Relaxed structures: NaCl

In NaCl, a fraction x of the Na atoms was replaced by Cs. Every composition used one cell of 8 atoms with 4 of these sites, and the atoms and the lattice relaxed.

CsNa3Cl4 (Pm-3m), unstable to distortion according to a learned potential, relaxed in LDA (Quantum ESPRESSO):
{"group": "Pm-3m", "cell": {"a": 6.037}, "sites": [["Cl", "1b", 0.5, 0.5, 0.5], ["Cl", "3d", 0, 0, 0.5], ["Cs", "1a", 0, 0, 0], ["Na", "3c", 0, 0.5, 0.5]]}

CsNaCl2 (P4/mmm), relaxed in PBEsol (VASP):
{"group": "P4/mmm", "cell": {"a": 4.595, "c": 6.487}, "sites": [["Cl", "1b", 0, 0, 0.5], ["Cl", "1c", 0.5, 0.5, 0], ["Cs", "1a", 0, 0, 0], ["Na", "1d", 0.5, 0.5, 0.5]]}

CsNaCl2 (P4/mmm), relaxed in LDA (Quantum ESPRESSO):
{"group": "P4/mmm", "cell": {"a": 4.496, "c": 6.346}, "sites": [["Cl", "1b", 0, 0, 0.5], ["Cl", "1c", 0.5, 0.5, 0], ["Cs", "1a", 0, 0, 0], ["Na", "1d", 0.5, 0.5, 0.5]]}

Cs3NaCl4 (Pm-3m), unstable to distortion according to a learned potential, relaxed in LDA (Quantum ESPRESSO):
{"group": "Pm-3m", "cell": {"a": 6.568}, "sites": [["Cl", "1a", 0, 0, 0], ["Cl", "3c", 0, 0.5, 0.5], ["Cs", "3d", 0, 0, 0.5], ["Na", "1b", 0.5, 0.5, 0.5]]}
